Relaxed structures from a DFT study of Si on Ta's site in LiTaO3 (R3c)

They can include metastable forms and reference structures, such as a clean host or a free molecule. Learned potentials proposed many of the starting structures, and made any amorphous part.

A periodic cell (Li16O48SiTa15, charge -1), relaxed in r2SCAN:
80
Lattice="5.1374 -8.8982 0 -5.1374 -8.8982 0 -5.1374 -2.9661 -9.201" pbc="T T T"
Li -5.14 -11.819 -9.181
Li -7.661 -7.431 -9.181
Li -2.599 -7.445 -9.184
Li -0.001 -11.858 -9.04
Ta -5.138 -14.83 -8.476
Ta -7.757 -10.405 -8.452
Ta -2.522 -10.416 -8.453
Ta -5.127 -5.873 -8.455
O -1.923 -8.828 -7.55
O -4.155 -16.164 -7.507
O -1.658 -15.051 -7.543
O -6.781 -15.007 -7.506
O -4.463 -13.31 -7.511
O -6.681 -11.711 -7.54
O -4.19 -10.596 -7.511
O -7.076 -8.863 -7.515
O -4.135 -7.235 -7.513
O -4.188 -19.637 -7.4
O -1.441 -11.609 -7.405
O -4.63 -4.352 -7.399
Li -5.136 -8.898 -6.898
Li -2.452 -13.302 -6.843
Li -0.007 -9.007 -6.843
Li -2.663 -4.389 -6.842
Ta -2.567 -16.311 -6.193
Ta -5.137 -11.868 -6.193
Si 0.002 -11.862 -6.202
Ta -2.569 -7.419 -6.194
O -0.991 -13.028 -5.282
O -0.513 -10.431 -5.267
O -3.638 -3.241 -5.27
O -3.54 -17.628 -5.203
O -3.186 -14.764 -5.244
O -6.163 -13.174 -5.239
O -3.515 -12.042 -5.193
O -5.789 -10.329 -5.233
O -3.565 -8.75 -5.23
O -0.921 -7.657 -5.239
O -6.052 -7.61 -5.226
O -3.216 -5.914 -5.207
Li -0.014 -14.75 -4.644
Li -2.501 -10.4 -4.626
Li 2.51 -10.431 -4.641
Li 0.003 -5.932 -4.517
Ta -2.49 -13.317 -3.949
Ta -0.011 -8.977 -3.947
Ta -5.139 -8.899 -3.882
Ta -2.629 -4.398 -3.946
O -1.522 -14.67 -2.968
O -1.665 -9.136 -2.964
O -1.934 -2.883 -2.97
O -1.641 -17.978 -2.905
O -4.151 -13.58 -2.932
O 0.932 -13.555 -2.888
O -1.922 -11.819 -2.89
O -4.152 -10.229 -2.908
O 1.006 -10.219 -2.892
O -4.468 -7.382 -2.908
O 0.597 -7.408 -2.933
O -1.571 -5.713 -2.938
Li 0.003 -11.865 -2.27
Li -2.523 -7.383 -2.27
Li 2.523 -7.391 -2.268
Li 0.009 -3.015 -2.275
Ta -0.008 -14.838 -1.591
Ta -2.566 -10.371 -1.59
Ta 2.577 -10.389 -1.59
Ta 0 -5.931 -1.611
O -0.997 -16.167 -0.617
O -0.652 -13.302 -0.621
O -3.553 -11.667 -0.568
O 1.579 -11.714 -0.621
O -0.918 -10.572 -0.615
O 1.954 -8.885 -0.568
O -3.226 -8.848 -0.615
O -1.046 -7.229 -0.626
O 1.644 -6.192 -0.622
O -3.533 -6.143 -0.561
O -0.599 -4.384 -0.62
O -0.912 -1.68 -0.613

A periodic cell (Li16O48SiTa15, charge +1), relaxed in r2SCAN:
80
Lattice="5.1374 -8.8982 0 -5.1374 -8.8982 0 -5.1374 -2.9661 -9.201" pbc="T T T"
Li -5.121 -11.905 -9.15
Li -7.67 -7.405 -9.173
Li -2.598 -7.407 -9.141
Ta -5.157 -14.844 -8.481
Ta -2.556 -10.388 -8.465
Ta -5.116 -5.846 -8.478
Ta -7.731 -10.396 -8.446
O -4.604 -4.241 -7.579
O -4.124 -16.117 -7.484
O -6.797 -15.017 -7.515
O -1.638 -15.006 -7.549
O -4.521 -13.296 -7.516
O -6.736 -11.708 -7.462
O -4.202 -10.61 -7.5
O -7.055 -8.851 -7.514
O -1.94 -8.836 -7.543
O -4.133 -7.196 -7.509
O -4.225 -19.538 -7.424
O -1.515 -11.66 -7.391
Li -2.622 -13.341 -6.975
Li -5.117 -8.88 -6.867
Li -0.003 -8.866 -6.854
Li -2.664 -4.464 -6.92
Si -0.073 -11.651 -6.454
Ta -2.505 -16.301 -6.205
Ta -5.147 -11.869 -6.172
Ta -2.582 -7.421 -6.192
O -0.551 -10.332 -5.376
O -0.914 -7.612 -5.257
O -3.523 -17.559 -5.194
O -3.02 -14.677 -5.248
O -6.221 -13.149 -5.201
O -0.334 -12.912 -5.24
O 1.096 -12.283 -5.198
O -3.458 -12.106 -5.217
O -5.769 -10.334 -5.215
O -3.556 -8.755 -5.223
O -6.01 -7.62 -5.233
O -3.209 -5.903 -5.194
Li -2.484 -10.413 -4.662
Li -5.108 -5.951 -4.561
Li 0.021 -5.995 -4.592
Li -2.492 -19.104 -4.432
Ta -0.028 -8.96 -3.981
Ta -5.109 -8.907 -3.871
Ta -2.681 -13.333 -3.792
Ta -2.579 -4.544 -3.83
O -1.662 -9.137 -2.979
O -2.011 -2.902 -3.019
O -1.646 -18.007 -2.94
O -1.559 -14.635 -2.938
O 0.929 -13.587 -2.85
O -4.267 -13.539 -2.894
O -1.901 -11.817 -2.937
O -4.144 -10.237 -2.897
O 1.002 -10.199 -2.935
O -4.494 -7.374 -2.898
O 0.584 -7.367 -2.95
O -1.603 -5.797 -2.85
Li 0.01 -11.87 -2.318
Li -2.584 -7.477 -2.256
Li 2.535 -7.435 -2.329
Li -0.075 -2.941 -2.213
Ta -0.015 -14.844 -1.55
Ta -2.546 -10.379 -1.599
Ta 2.531 -10.394 -1.596
Ta -0.009 -6.009 -1.516
O -0.924 -1.734 -0.695
O -1.005 -16.194 -0.603
O -0.668 -13.322 -0.586
O -3.551 -11.678 -0.599
O 1.556 -11.718 -0.628
O -0.908 -10.588 -0.629
O 1.943 -8.881 -0.575
O -3.18 -8.837 -0.626
O -1.005 -7.294 -0.553
O -3.522 -6.155 -0.55
O 1.661 -6.172 -0.611
O -0.609 -4.429 -0.613
Li -5.124 -8.95 -0.056

A periodic cell (Li16O48SiTa15, charge +1, atomic moments summing to 1.7 μB), relaxed in r2SCAN:
80
Lattice="5.1374 -8.8982 0 -5.1374 -8.8982 0 -5.1374 -2.9661 -9.201" pbc="T T T"
Li -2.56 -16.306 -9.161
Li -5.141 -11.866 -9.169
Li -2.558 -7.422 -9.159
Ta -5.14 -14.83 -8.469
Ta -7.754 -10.404 -8.457
Ta -2.527 -10.416 -8.459
Ta -5.128 -5.881 -8.455
O -4.136 -16.143 -7.49
O -6.774 -15.037 -7.495
O -1.648 -15.042 -7.534
O -4.491 -13.302 -7.497
O -6.696 -11.702 -7.531
O -4.187 -10.596 -7.501
O -7.079 -8.864 -7.505
O -1.922 -8.844 -7.539
O -4.136 -7.23 -7.5
O -4.223 -19.612 -7.424
O -1.447 -11.651 -7.444
O -4.595 -4.332 -7.431
Li -5.127 -17.801 -6.899
Li -2.554 -13.335 -6.901
Li -2.592 -4.459 -6.891
Li -5.135 -8.896 -6.845
Si -0.002 -11.86 -6.408
Ta -2.54 -16.325 -6.193
Ta -5.146 -11.84 -6.198
Ta -2.587 -7.44 -6.194
O -0.867 -12.953 -5.29
O -0.543 -10.551 -5.303
O -3.732 -3.161 -5.299
O -3.561 -17.619 -5.203
O -3.106 -14.72 -5.249
O -6.238 -13.133 -5.245
O -3.521 -12.071 -5.191
O -5.789 -10.317 -5.227
O -3.573 -8.757 -5.222
O -0.916 -7.733 -5.243
O -6.04 -7.611 -5.22
O -3.194 -5.903 -5.206
Li -2.55 -10.401 -4.602
Li 2.543 -10.389 -4.597
Li -5.122 -5.898 -4.612
Li 0.005 -5.943 -4.583
Ta -2.591 -13.32 -3.867
Ta -5.142 -8.897 -3.865
Ta 0.039 -8.893 -3.868
Ta -2.573 -4.495 -3.864
O -1.535 -14.641 -2.96
O -1.637 -9.143 -2.965
O -1.956 -2.906 -2.969
O -1.647 -17.992 -2.906
O -4.205 -13.564 -2.912
O 0.929 -13.539 -2.907
O -1.914 -11.819 -2.903
O -4.143 -10.223 -2.9
O 0.995 -10.228 -2.904
O -4.478 -7.368 -2.91
O 0.635 -7.372 -2.913
O -1.557 -5.768 -2.909
Li -2.556 -16.298 -2.28
Li -2.558 -7.441 -2.282
Li -0.02 -2.962 -2.284
Li 0.002 -11.867 -2.234
Ta -0.004 -14.824 -1.589
Ta -2.556 -10.387 -1.585
Ta 2.563 -10.395 -1.586
Ta 0.006 -5.935 -1.515
O -1.001 -16.153 -0.625
O -0.639 -13.297 -0.616
O -3.557 -11.675 -0.567
O 1.572 -11.707 -0.612
O -0.918 -10.583 -0.61
O 1.949 -8.873 -0.578
O -3.204 -8.844 -0.625
O -1.024 -7.246 -0.598
O 1.655 -6.163 -0.601
O -3.521 -6.142 -0.565
O -0.622 -4.389 -0.601
O -0.918 -1.696 -0.622
Li 5.135 -8.897 0.001

A periodic cell (Li16O48SiTa15, charge +3), relaxed in r2SCAN:
80
Lattice="5.1374 -8.8982 0 -5.1374 -8.8982 0 -5.1374 -2.9661 -9.201" pbc="T T T"
Li -2.593 -16.335 -9.117
Li -5.126 -11.919 -9.122
Li -2.59 -7.417 -9.106
Ta -5.166 -14.861 -8.492
Ta -7.703 -10.403 -8.504
Ta -2.602 -10.365 -8.506
Ta -5.147 -5.967 -8.501
O -4.307 -19.484 -7.555
O -1.621 -15.015 -7.478
O -6.757 -11.692 -7.473
O -4.217 -10.631 -7.49
O -7.121 -8.857 -7.499
O -1.928 -8.903 -7.489
O -4.118 -7.248 -7.485
O -4.158 -16.097 -7.391
O -6.749 -15.074 -7.403
O -4.581 -13.335 -7.44
O -1.575 -11.774 -7.435
O -4.509 -4.381 -7.426
Si -0.016 -11.852 -7.061
Li -2.686 -13.392 -6.982
Li -5.153 -8.91 -6.918
Li 0.001 -8.881 -6.819
Li -2.578 -4.482 -6.812
Ta -2.516 -16.321 -6.165
Ta -5.166 -11.844 -6.169
Ta -2.607 -7.472 -6.151
Li -5.159 -14.863 -5.557
O 0.099 -11.823 -5.274
O -3.094 -14.682 -5.239
O -6.253 -13.151 -5.208
O -3.514 -12.104 -5.175
O -0.518 -10.431 -5.195
O -5.834 -10.334 -5.196
O -3.563 -8.812 -5.181
O -0.916 -7.771 -5.213
O -6.017 -7.613 -5.195
O -3.199 -5.926 -5.159
O -3.553 -3.019 -5.183
O -3.529 -17.561 -5.113
Li -2.52 -10.457 -4.551
Li 2.56 -10.316 -4.492
Li -5.039 -6.076 -4.394
Ta -5.145 -8.938 -3.905
Ta -2.816 -13.368 -3.756
Ta 0.069 -8.811 -3.782
Ta -2.531 -4.549 -3.786
O -1.588 -14.603 -2.962
O 0.871 -13.573 -2.957
O -1.953 -11.83 -2.973
O 1.013 -10.23 -2.885
O -1.607 -9.132 -2.902
O -4.551 -7.404 -2.863
O -1.953 -2.973 -2.874
O -1.608 -18.045 -2.836
O -4.347 -13.479 -2.765
O -4.161 -10.2 -2.832
O 0.707 -7.348 -2.791
O -1.627 -5.843 -2.782
Li -0.029 -11.877 -2.372
Li -2.486 -16.326 -2.289
Li -2.638 -7.502 -2.302
Li -0.08 -2.876 -2.219
Ta -0.02 -14.802 -1.567
Ta -2.537 -10.409 -1.582
Ta 2.524 -10.433 -1.545
Ta -0.051 -5.974 -1.494
Li -5.15 -8.914 -1.033
O -1.062 -16.158 -0.658
O -0.7 -13.309 -0.58
O 1.567 -11.754 -0.55
O -3.555 -11.696 -0.558
O -0.914 -10.601 -0.59
O -3.201 -8.849 -0.642
O -3.535 -6.133 -0.584
O -0.911 -1.728 -0.617
O 1.925 -8.905 -0.543
O -1.002 -7.304 -0.531
O 1.613 -6.134 -0.527
O -0.672 -4.443 -0.506

A periodic cell (Li16O48SiTa15, atomic moments summing to 0.9 μB), relaxed in r2SCAN:
80
Lattice="5.1374 -8.8982 0 -5.1374 -8.8982 0 -5.1374 -2.9661 -9.201" pbc="T T T"
Li -5.138 -11.859 -9.184
Li -7.663 -7.413 -9.179
Li -2.581 -7.426 -9.165
Li -0.001 -11.88 -9.101
Ta -5.141 -14.838 -8.469
Ta -2.523 -10.409 -8.454
Ta -5.122 -5.866 -8.454
Ta -7.755 -10.407 -8.449
O -1.653 -15.055 -7.554
O -4.146 -16.151 -7.491
O -6.784 -15.012 -7.506
O -4.477 -13.308 -7.502
O -6.686 -11.707 -7.526
O -4.185 -10.596 -7.503
O -7.071 -8.866 -7.51
O -1.928 -8.828 -7.544
O -4.133 -7.225 -7.508
O -4.2 -19.618 -7.395
O -1.451 -11.625 -7.406
O -4.63 -4.326 -7.436
Li -2.51 -13.337 -6.9
Li -5.126 -8.887 -6.867
Li -2.652 -4.426 -6.858
Li -0.015 -8.961 -6.843
Si -0.035 -11.788 -6.29
Ta -2.544 -16.323 -6.196
Ta -5.139 -11.856 -6.199
Ta -2.572 -7.419 -6.189
O -3.108 -14.724 -5.256
O -0.877 -12.981 -5.279
O -0.533 -10.389 -5.312
O -3.752 -3.224 -5.272
O -3.533 -17.61 -5.197
O -6.216 -13.139 -5.239
O -3.497 -12.068 -5.202
O -5.784 -10.33 -5.227
O -3.563 -8.749 -5.224
O -6.035 -7.616 -5.225
O -0.923 -7.641 -5.236
O -3.213 -5.898 -5.207
Li -0.002 -14.784 -4.664
Li -2.502 -10.394 -4.646
Li 2.522 -10.409 -4.601
Li 0.023 -5.957 -4.54
Ta -0.018 -8.986 -3.958
Ta -2.559 -13.316 -3.885
Ta -5.135 -8.902 -3.871
Ta -2.587 -4.485 -3.879
O -1.529 -14.651 -2.96
O -1.661 -9.139 -2.96
O -1.955 -2.903 -2.974
O -1.641 -17.99 -2.907
O -4.181 -13.571 -2.931
O 0.933 -13.549 -2.887
O -1.909 -11.816 -2.898
O -4.148 -10.231 -2.903
O 1.003 -10.216 -2.898
O -4.475 -7.378 -2.903
O 0.595 -7.396 -2.941
O -1.572 -5.752 -2.917
Li -2.543 -7.432 -2.277
Li 2.534 -7.412 -2.305
Li -0.016 -2.991 -2.267
Li 0.009 -11.86 -2.245
Ta -0.002 -14.838 -1.585
Ta -2.561 -10.376 -1.587
Ta 2.562 -10.39 -1.59
Ta 0.016 -5.971 -1.564
O -0.992 -16.163 -0.608
O -0.644 -13.304 -0.615
O -3.555 -11.673 -0.576
O 1.572 -11.709 -0.615
O -0.917 -10.583 -0.615
O 1.956 -8.874 -0.571
O -3.213 -8.847 -0.61
O -1.031 -7.251 -0.603
O 1.663 -6.178 -0.617
O -3.521 -6.147 -0.56
O -0.596 -4.404 -0.629
O -0.919 -1.694 -0.627

A periodic cell (Li16O48SiTa15, charge +2, atomic moments summing to 0.9 μB), relaxed in r2SCAN:
80
Lattice="5.1374 -8.8982 0 -5.1374 -8.8982 0 -5.1374 -2.9661 -9.201" pbc="T T T"
Li -2.558 -16.329 -9.146
Li -5.121 -11.915 -9.119
Li -2.61 -7.42 -9.098
Ta -5.177 -14.865 -8.499
Ta -7.724 -10.419 -8.478
Ta -2.567 -10.374 -8.48
Ta -5.148 -5.946 -8.512
O -4.272 -19.505 -7.464
O -1.631 -15.016 -7.5
O -4.57 -13.33 -7.453
O -6.753 -11.701 -7.45
O -4.2 -10.632 -7.476
O -7.11 -8.857 -7.493
O -1.932 -8.88 -7.491
O -4.126 -7.228 -7.486
O -4.531 -4.337 -7.528
O -4.165 -16.089 -7.395
O -6.776 -15.052 -7.439
O -1.556 -11.749 -7.373
Li -2.67 -13.387 -6.996
Si -0.008 -11.85 -6.913
Li -5.138 -8.896 -6.913
Li 0.001 -8.911 -6.791
Li -2.631 -4.466 -6.81
Ta -2.517 -16.326 -6.176
Ta -5.162 -11.854 -6.17
Ta -2.605 -7.449 -6.155
Li -5.106 -14.849 -5.507
O -0.7 -10.125 -5.265
O -3.066 -14.666 -5.241
O -6.175 -13.187 -5.176
O -3.503 -12.1 -5.176
O 0.203 -12.142 -5.239
O -5.833 -10.345 -5.189
O -3.576 -8.785 -5.185
O -6.017 -7.611 -5.201
O -0.929 -7.619 -5.189
O -3.216 -5.927 -5.155
O -3.482 -3.219 -5.209
O -3.532 -17.542 -5.126
Li -2.513 -10.44 -4.635
Li 2.5 -10.365 -4.546
Li -5.046 -6.06 -4.406
Ta -5.157 -8.942 -3.892
Ta -2.811 -13.358 -3.753
Ta -0.002 -8.843 -3.848
Ta -2.504 -4.555 -3.798
O -1.572 -14.591 -2.955
O -1.95 -11.809 -2.975
O -1.632 -18.03 -2.852
O 0.915 -13.593 -2.912
O 1 -10.229 -2.94
O -1.627 -9.087 -2.854
O -4.558 -7.4 -2.862
O -1.953 -2.97 -2.882
O -4.328 -13.488 -2.77
O -4.174 -10.195 -2.822
O 0.681 -7.345 -2.812
O -1.63 -5.858 -2.757
Li -0.02 -11.885 -2.577
Li -2.531 -16.329 -2.301
Li -2.646 -7.49 -2.267
Li -0.084 -2.905 -2.188
Ta -0.017 -14.805 -1.556
Ta -2.534 -10.403 -1.584
Ta 2.508 -10.427 -1.57
Ta -0.036 -6.014 -1.513
Li -5.152 -8.931 -0.935
O -1.039 -16.168 -0.63
O -0.707 -13.321 -0.57
O -3.553 -11.692 -0.574
O 1.555 -11.748 -0.569
O -0.917 -10.586 -0.585
O -3.201 -8.846 -0.623
O -3.54 -6.145 -0.554
O -0.939 -1.74 -0.647
O 1.932 -8.91 -0.539
O -0.997 -7.299 -0.493
O 1.63 -6.163 -0.526
O -0.638 -4.439 -0.529

A periodic cell (Li16O48SiTa15, charge +1), relaxed in r2SCAN:
80
Lattice="5.1374 -8.8982 0 -5.1374 -8.8982 0 -5.1374 -2.9661 -9.201" pbc="T T T"
Li -5.117 -11.863 -9.114
Li -7.621 -7.426 -9.149
Li -2.652 -7.436 -9.101
Ta -5.165 -14.844 -8.517
Ta -7.781 -10.416 -8.452
Ta -2.503 -10.427 -8.451
Ta -5.106 -5.773 -8.453
O -1.611 -14.997 -7.507
O -4.203 -10.63 -7.48
O -1.945 -8.867 -7.492
O -7.085 -8.839 -7.501
O -4.114 -7.174 -7.488
O -4.592 -4.222 -7.496
O -4.237 -19.502 -7.386
O -4.16 -16.068 -7.374
O -6.754 -15.019 -7.409
O -4.56 -13.336 -7.414
O -6.765 -11.688 -7.427
O -1.542 -11.672 -7.288
Li -2.632 -13.36 -6.954
Li -5.119 -8.865 -7.017
Li -2.651 -4.433 -6.851
Li -0.014 -8.871 -6.825
Si -0.05 -11.652 -6.449
Ta -2.48 -16.313 -6.203
Ta -5.159 -11.821 -6.172
Ta -2.611 -7.441 -6.177
Li -5.122 -14.824 -5.603
O -3.033 -14.654 -5.251
O -0.498 -10.358 -5.304
O -6.228 -13.163 -5.194
O -0.203 -12.863 -5.164
O 1.235 -12.275 -5.175
O -3.512 -12.083 -5.156
O -5.825 -10.334 -5.168
O -3.558 -8.788 -5.187
O -6.002 -7.593 -5.187
O -0.912 -7.625 -5.234
O -3.496 -17.537 -5.136
O -3.21 -5.952 -5.12
Li -2.431 -10.423 -4.729
Li -5.099 -5.931 -4.536
Li 2.586 -10.265 -4.433
Ta -5.125 -8.914 -3.871
Ta 0.002 -8.864 -3.939
Ta -2.792 -13.365 -3.77
Ta -2.494 -4.603 -3.798
Li 0.002 -11.865 -3.341
O -1.929 -11.828 -2.959
O -1.635 -9.141 -2.95
O -1.997 -2.95 -2.953
O -1.625 -18.027 -2.856
O -1.585 -14.601 -2.916
O 0.937 -13.592 -2.854
O 1.015 -10.221 -2.935
O -4.32 -13.509 -2.798
O -4.168 -10.195 -2.806
O -4.54 -7.405 -2.82
O 0.635 -7.408 -2.831
O -1.627 -5.855 -2.751
Li 2.573 -7.434 -2.288
Li -2.608 -7.513 -2.247
Li -0.099 -2.927 -2.163
Ta -0.02 -14.767 -1.552
Ta -2.492 -10.409 -1.605
Ta 2.475 -10.44 -1.581
Ta -0.013 -6.007 -1.46
Li -5.126 -8.922 -0.86
O -0.933 -1.75 -0.678
O -1.025 -16.177 -0.606
O -3.527 -11.655 -0.553
O -3.163 -8.829 -0.639
O -0.73 -13.344 -0.495
O 1.594 -11.754 -0.524
O -0.909 -10.543 -0.546
O 1.944 -8.927 -0.514
O -1.006 -7.285 -0.484
O 1.651 -6.19 -0.539
O -3.555 -6.131 -0.517
O -0.587 -4.435 -0.535

A periodic cell (Li16O48SiTa15, charge +1), relaxed in r2SCAN:
80
Lattice="5.1374 -8.8982 0 -5.1374 -8.8982 0 -5.1374 -2.9661 -9.201" pbc="T T T"
Li -2.658 -16.342 -9.152
Li -0.07 -11.817 -9.189
Li -5.098 -11.89 -9.136
Li -2.566 -7.443 -9.146
Ta -5.231 -6.093 -8.576
Ta -5.153 -14.824 -8.464
Ta -2.51 -10.369 -8.454
Ta -7.708 -10.404 -8.448
O -1.925 -8.765 -7.584
O -4.155 -16.148 -7.49
O -1.696 -15.063 -7.535
O -6.787 -14.991 -7.491
O -4.45 -13.294 -7.527
O -6.656 -11.704 -7.502
O -1.357 -11.494 -7.45
O -4.16 -10.591 -7.49
O -7.08 -8.867 -7.503
O -4.165 -7.258 -7.494
O -4.163 -19.564 -7.386
O -4.722 -4.46 -7.199
Li -2.404 -13.246 -6.909
Li -0.033 -8.863 -6.887
Li -5.133 -8.928 -6.823
Li -2.56 -4.417 -6.756
Ta -2.571 -16.306 -6.168
Ta -5.088 -11.877 -6.194
Si 0.161 -11.613 -6.224
Ta -2.588 -7.418 -6.185
O -0.481 -13.241 -5.954
O -3.542 -3.118 -5.275
O -3.566 -17.623 -5.193
O -3.154 -14.747 -5.179
O -6.123 -13.163 -5.217
O -3.373 -12.119 -5.248
O -0.542 -10.477 -5.208
O -5.723 -10.349 -5.214
O -3.558 -8.744 -5.21
O -0.931 -7.695 -5.24
O -6.056 -7.634 -5.225
O -3.175 -5.875 -5.219
Li -7.682 -10.38 -4.603
Li -2.505 -10.424 -4.625
Li -0.127 -5.994 -4.616
Li -5.09 -5.947 -4.626
Ta -0.011 -8.975 -3.926
Ta -5.138 -8.903 -3.869
Ta -2.627 -4.359 -3.935
Ta -2.755 -13.342 -3.778
O -1.546 -14.601 -3.003
O -1.637 -17.995 -2.9
O 0.904 -13.523 -2.933
O -1.945 -11.841 -2.911
O -4.146 -10.225 -2.885
O 1 -10.195 -2.86
O -1.658 -9.139 -2.93
O 0.604 -7.367 -2.943
O -4.492 -7.346 -2.94
O -1.59 -5.716 -2.929
O -1.931 -2.877 -2.935
O -4.305 -13.468 -2.821
Li -2.603 -7.392 -2.349
Li 2.584 -7.408 -2.254
Li -0.083 -2.877 -2.282
Li -0.021 -11.852 -2.241
Ta 0.005 -14.805 -1.605
Ta -2.576 -10.364 -1.565
Ta 2.551 -10.382 -1.562
Ta -0.06 -6.052 -1.603
O -1.045 -16.12 -0.689
O -0.637 -13.287 -0.621
O 1.563 -11.71 -0.612
O -0.93 -10.583 -0.611
O -3.25 -8.876 -0.565
O 1.966 -8.859 -0.555
O -1.04 -7.32 -0.608
O -3.53 -6.174 -0.579
O 1.591 -6.147 -0.637
O -0.716 -4.466 -0.579
O -0.916 -1.699 -0.583
O -3.594 -11.656 -0.51

A periodic cell (Li16O48SiTa15, charge +1), relaxed in r2SCAN:
80
Lattice="5.1374 -8.8982 0 -5.1374 -8.8982 0 -5.1374 -2.9661 -9.201" pbc="T T T"
Li -5.115 -11.866 -9.114
Li -7.622 -7.426 -9.148
Li -2.653 -7.435 -9.101
Ta -5.169 -14.845 -8.516
Ta -7.778 -10.415 -8.453
Ta -2.502 -10.425 -8.455
Ta -5.106 -5.774 -8.453
O -1.611 -14.995 -7.505
O -4.201 -10.629 -7.478
O -1.946 -8.868 -7.492
O -7.084 -8.838 -7.503
O -4.114 -7.172 -7.486
O -4.593 -4.221 -7.499
O -4.238 -19.501 -7.394
O -4.161 -16.068 -7.374
O -6.756 -15.019 -7.41
O -4.562 -13.334 -7.419
O -6.768 -11.687 -7.422
O -1.539 -11.673 -7.292
Li -2.635 -13.356 -6.967
Li -5.121 -8.868 -6.98
Li -0.02 -8.866 -6.823
Li -2.66 -4.432 -6.842
Si -0.048 -11.645 -6.45
Ta -2.484 -16.315 -6.203
Ta -5.158 -11.82 -6.175
Ta -2.61 -7.442 -6.175
Li -5.117 -14.827 -5.614
O -0.496 -10.356 -5.31
O -3.039 -14.657 -5.249
O -6.224 -13.164 -5.191
O -0.181 -12.85 -5.16
O 1.259 -12.271 -5.184
O -3.511 -12.083 -5.157
O -5.824 -10.332 -5.171
O -3.561 -8.788 -5.189
O -6.002 -7.595 -5.191
O -0.911 -7.626 -5.235
O -3.496 -17.539 -5.138
O -3.209 -5.951 -5.119
Li -2.437 -10.422 -4.736
Li -5.097 -5.927 -4.541
Li 2.572 -10.293 -4.447
Ta -5.131 -8.913 -3.864
Ta 0.005 -8.86 -3.938
Ta -2.798 -13.365 -3.769
Ta -2.487 -4.605 -3.797
Li 0 -11.866 -3.335
O -1.933 -11.829 -2.96
O -1.633 -9.142 -2.951
O -1.993 -2.95 -2.95
O -1.63 -18.023 -2.856
O -1.583 -14.598 -2.921
O 0.94 -13.589 -2.854
O 1.013 -10.226 -2.936
O -4.324 -13.509 -2.795
O -4.17 -10.194 -2.81
O -4.54 -7.4 -2.825
O 0.638 -7.411 -2.832
O -1.627 -5.86 -2.749
Li 2.573 -7.429 -2.296
Li -2.61 -7.515 -2.25
Li -0.098 -2.924 -2.158
Ta -0.017 -14.768 -1.557
Ta -2.497 -10.408 -1.609
Ta 2.475 -10.439 -1.581
Ta -0.014 -6.007 -1.456
Li -5.124 -8.926 -0.81
O -0.935 -1.752 -0.677
O -1.023 -16.174 -0.606
O -3.532 -11.656 -0.557
O -3.162 -8.828 -0.641
O -0.729 -13.344 -0.498
O 1.592 -11.754 -0.525
O -0.912 -10.546 -0.548
O 1.944 -8.929 -0.512
O -1 -7.291 -0.48
O 1.653 -6.188 -0.543
O -3.551 -6.131 -0.52
O -0.593 -4.441 -0.531
